Relaxed structures: BiVO4

In BiVO4, one O atom in 24 was replaced by P or S. All runs used one cell of 36 atoms, in which the atoms and the lattice relaxed.

BiVO4 (I41/amd), relaxed in r2SCAN+D3(BJ)-ATM:
{"group": "I4_1/amd", "origin": 2, "cell": {"a": 7.283, "c": 6.433}, "sites": [["Bi", "4b", 0, 0.25, 0.375], ["O", "16h", 0, 0.0686, 0.7059], ["V", "4a", 0, 0.25, 0.875]]}

P substituting for O in BiVO4 (I41/amd), 1 in 24, spin-polarized, relaxed in HSE06:
36
Lattice="0 7.88 0.0324 7.2807 0 0 -3.6403 3.8949 -9.7368" pbc="T T T"
Bi 3.64 4.066 -9.66
V 0 8.327 -9.59
O -1.328 3.739 -9.106
O 1.328 3.739 -9.106
O -1.331 8.351 -8.593
O 1.331 8.351 -8.593
V 0 3.776 -8.065
Bi 3.64 8.234 -8.116
O 3.64 5.093 -7.669
O 3.64 10.321 -7.587
O 0 5.102 -7.003
O 0 10.355 -6.848
V 3.64 3.828 -6.533
Bi 0 8.227 -6.314
O 2.32 8.102 -5.958
O 4.961 8.102 -5.958
O 2.315 3.901 -5.499
O 4.966 3.901 -5.499
Bi 0 4.131 -4.964
V 3.64 8.107 -4.887
O 0 6.304 -4.282
O 0 8.977 -4.261
O 3.64 1.549 -3.866
O 3.64 6.76 -3.842
V 0 7.624 -3.201
Bi 3.64 3.714 -3.135
O 1.321 3.769 -2.695
O 5.96 3.769 -2.695
O 1.322 7.672 -2.142
O 5.959 7.672 -2.142
Bi 3.64 7.536 -1.773
V 0 3.684 -1.63
O 3.64 5.441 -1.256
P 3.64 2.398 -0.796
O 0 2.292 -0.637
O 0 4.99 -0.529

P substituting for O in BiVO4 (I41/amd), 1 in 24, spin-polarized, relaxed in PBEsol:
36
Lattice="0 7.5631 0.0385 7.2941 0 0 -3.6471 3.7304 -9.668" pbc="T T T"
Bi 3.647 3.766 -9.61
V 0 7.953 -9.483
O -1.342 3.604 -9.088
O 1.342 3.604 -9.088
O -1.353 7.944 -8.473
O 1.353 7.944 -8.473
Bi 3.647 7.683 -8.069
V 0 3.715 -8.032
O 3.647 4.967 -7.575
O 3.647 9.871 -7.522
O 0 5.056 -6.95
O 0 9.983 -6.825
V 3.647 3.666 -6.465
Bi 0 7.671 -6.297
O 2.319 7.576 -5.952
O 4.975 7.576 -5.952
O 2.319 3.693 -5.388
O 4.975 3.693 -5.388
Bi 0 3.804 -4.9
V 3.647 7.573 -4.871
O 0 6.178 -4.292
O 0 8.841 -4.29
O 3.647 6.212 -3.827
O 3.647 8.892 -3.786
Bi 3.647 3.636 -3.167
V 0 7.497 -3.195
O 1.326 3.71 -2.682
O 5.968 3.71 -2.682
O 1.326 7.5 -2.114
O 5.969 7.5 -2.114
Bi 3.647 7.298 -1.782
V 0 3.69 -1.596
O 3.647 5.18 -1.258
P 3.647 2.247 -0.77
O 0 2.34 -0.533
O 0 5.023 -0.493

P substituting for O in BiVO4 (I41/amd), 1 in 24, spin-polarized, relaxed in r2SCAN:
36
Lattice="0 7.6907 0.0347 7.2875 0 0 -3.6438 3.7986 -9.7496" pbc="T T T"
Bi 3.644 3.898 -9.681
V 0 8.114 -9.578
O -1.342 3.64 -9.136
O 1.342 3.64 -9.136
O -1.348 8.129 -8.572
O 1.348 8.129 -8.572
V 0 3.72 -8.085
Bi 3.644 7.918 -8.135
O 3.644 5.012 -7.669
O 3.644 10.041 -7.575
O 0 5.056 -7.005
O 0 10.114 -6.866
V 3.644 3.735 -6.53
Bi 0 7.917 -6.337
O 2.316 7.792 -5.984
O 4.972 7.792 -5.984
O 2.313 3.794 -5.468
O 4.975 3.794 -5.468
Bi 0 3.964 -4.96
V 3.644 7.799 -4.905
O 0 6.207 -4.312
O 0 8.88 -4.308
O 3.644 6.444 -3.85
O 3.644 9.128 -3.835
Bi 3.644 3.667 -3.17
V 0 7.533 -3.22
O 1.327 3.741 -2.7
O 5.96 3.741 -2.7
O 1.328 7.563 -2.147
O 5.959 7.563 -2.147
Bi 3.644 7.392 -1.796
V 0 3.683 -1.62
O 3.644 5.295 -1.26
P 3.644 2.313 -0.79
O 0 2.301 -0.594
O 0 5.001 -0.505

P substituting for O in BiVO4 (I41/amd), 1 in 24, spin-polarized, relaxed in r2SCAN+D3(BJ)-ATM:
36
Lattice="0 7.6027 0.0355 7.271 0 0 -3.6355 3.754 -9.7265" pbc="T T T"
Bi 3.636 3.821 -9.66
V 0 8.02 -9.546
O -1.342 3.595 -9.119
O 1.342 3.595 -9.119
O -1.349 8.026 -8.54
O 1.349 8.026 -8.54
V 0 3.697 -8.071
Bi 3.636 7.779 -8.12
O 3.636 4.971 -7.641
O 3.636 9.917 -7.558
O 0 5.035 -6.992
O 0 10.01 -6.851
V 3.636 3.689 -6.51
Bi 0 7.783 -6.326
O 2.309 7.663 -5.975
O 4.962 7.663 -5.975
O 2.307 3.734 -5.445
O 4.964 3.734 -5.445
Bi 0 3.885 -4.945
V 3.636 7.663 -4.898
O 0 6.166 -4.311
O 0 8.83 -4.31
O 3.636 6.308 -3.845
O 3.636 8.987 -3.823
Bi 3.636 3.639 -3.17
V 0 7.487 -3.217
O 1.325 3.72 -2.694
O 5.946 3.72 -2.694
O 1.326 7.504 -2.142
O 5.945 7.504 -2.142
Bi 3.636 7.321 -1.801
V 0 3.676 -1.612
O 3.636 5.227 -1.26
P 3.636 2.277 -0.777
O 0 2.306 -0.576
O 0 4.995 -0.498

S substituting for O in BiVO4 (I41/amd), 1 in 24, relaxed in HSE06:
36
Lattice="0 7.7558 0.0475 7.2868 0 0 -3.6434 3.8143 -9.6868" pbc="T T T"
Bi 3.643 3.975 -9.654
V 0 8.062 -9.53
O -1.326 3.677 -9.081
O 1.326 3.677 -9.081
O -1.319 8.131 -8.502
O 1.319 8.131 -8.502
Bi 3.643 8.029 -8.077
V 0 3.726 -8.033
O 3.643 5.021 -7.622
O 3.643 10.126 -7.517
O 0 5.05 -6.974
O 0 10.184 -6.81
V 3.643 3.756 -6.501
Bi 0 8.043 -6.285
O 2.326 7.907 -5.889
O 4.96 7.907 -5.889
O 2.332 3.825 -5.434
O 4.955 3.825 -5.434
Bi 0 4.041 -4.907
V 3.643 7.919 -4.824
O 0 6.223 -4.267
O 0 8.883 -4.23
O 3.643 1.505 -3.823
O 3.643 6.582 -3.762
Bi 3.643 3.673 -3.218
V 0 7.534 -3.174
O 1.31 3.778 -2.722
O 5.977 3.778 -2.722
O 1.319 7.566 -2.109
O 5.968 7.566 -2.109
Bi 3.643 7.437 -1.684
V 0 3.68 -1.641
O 3.643 5.335 -1.157
S 3.643 2.392 -0.887
O 0 2.287 -0.659
O 0 4.966 -0.508

S substituting for O in BiVO4 (I41/amd), 1 in 24, relaxed in PBEsol:
36
Lattice="0 7.505 0.0393 7.2938 0 0 -3.6469 3.701 -9.6454" pbc="T T T"
Bi 3.647 3.718 -9.626
V 0 7.771 -9.467
O -1.336 3.556 -9.084
O 1.336 3.556 -9.084
O -1.336 7.811 -8.425
O 1.336 7.811 -8.425
Bi 3.647 7.584 -8.051
V 0 3.678 -8.019
O 3.647 4.968 -7.562
O 3.647 9.809 -7.5
O 0 5.037 -6.967
O 0 9.902 -6.803
V 3.647 3.664 -6.465
Bi 0 7.6 -6.296
O 2.325 7.492 -5.906
O 4.969 7.492 -5.906
O 2.328 3.694 -5.366
O 4.966 3.694 -5.366
Bi 0 3.78 -4.861
V 3.647 7.495 -4.825
O 0 6.132 -4.293
O 0 8.795 -4.256
O 3.647 6.136 -3.754
O 3.647 8.831 -3.765
Bi 3.647 3.659 -3.25
V 0 7.44 -3.184
O 1.317 3.748 -2.709
O 5.976 3.748 -2.709
O 1.323 7.421 -2.1
O 5.97 7.421 -2.1
Bi 3.647 7.234 -1.691
V 0 3.713 -1.609
O 3.647 5.115 -1.181
S 3.647 2.265 -0.893
O 0 2.362 -0.556
O 0 5.03 -0.479

S substituting for O in BiVO4 (I41/amd), 1 in 24, relaxed in r2SCAN:
36
Lattice="0 7.589 0.0445 7.2887 0 0 -3.6444 3.7362 -9.7139" pbc="T T T"
Bi 3.644 3.825 -9.692
V 0 7.873 -9.538
O -1.338 3.588 -9.122
O 1.338 3.588 -9.122
O -1.332 7.934 -8.498
O 1.332 7.934 -8.498
V 0 3.683 -8.065
Bi 3.644 7.749 -8.106
O 3.644 4.968 -7.638
O 3.644 9.893 -7.525
O 0 5.027 -7.002
O 0 9.983 -6.836
V 3.644 3.688 -6.514
Bi 0 7.767 -6.323
O 2.321 7.636 -5.924
O 4.968 7.636 -5.924
O 2.326 3.745 -5.422
O 4.962 3.745 -5.422
Bi 0 3.885 -4.914
V 3.644 7.647 -4.849
O 0 6.147 -4.307
O 0 8.812 -4.276
O 3.644 6.295 -3.772
O 3.644 8.995 -3.796
Bi 3.644 3.658 -3.259
V 0 7.46 -3.201
O 1.318 3.758 -2.727
O 5.971 3.758 -2.727
O 1.325 7.463 -2.122
O 5.963 7.463 -2.122
Bi 3.644 7.298 -1.708
V 0 3.687 -1.632
O 3.644 5.197 -1.172
S 3.644 2.31 -0.887
O 0 2.304 -0.615
O 0 4.985 -0.486

S substituting for O in BiVO4 (I41/amd), 1 in 24, relaxed in r2SCAN+D3(BJ)-ATM:
36
Lattice="0 7.5183 0.0436 7.2706 0 0 -3.6353 3.7023 -9.6954" pbc="T T T"
Bi 3.635 3.765 -9.675
V 0 7.799 -9.514
O -1.338 3.55 -9.11
O 1.338 3.55 -9.11
O -1.332 7.857 -8.475
O 1.332 7.857 -8.475
V 0 3.665 -8.054
Bi 3.635 7.64 -8.093
O 3.635 4.939 -7.618
O 3.635 9.797 -7.509
O 0 5.015 -6.997
O 0 9.903 -6.824
V 3.635 3.657 -6.499
Bi 0 7.663 -6.317
O 2.314 7.527 -5.92
O 4.957 7.527 -5.92
O 2.319 3.709 -5.404
O 4.952 3.709 -5.404
Bi 0 3.824 -4.901
V 3.635 7.536 -4.845
O 0 6.113 -4.306
O 0 8.772 -4.275
O 3.635 6.184 -3.766
O 3.635 8.879 -3.791
Bi 3.635 3.644 -3.257
V 0 7.421 -3.199
O 1.316 3.74 -2.72
O 5.954 3.74 -2.72
O 1.323 7.414 -2.119
O 5.947 7.414 -2.119
Bi 3.635 7.239 -1.711
V 0 3.679 -1.624
O 3.635 5.141 -1.178
S 3.635 2.279 -0.878
O 0 2.306 -0.598
O 0 4.979 -0.48
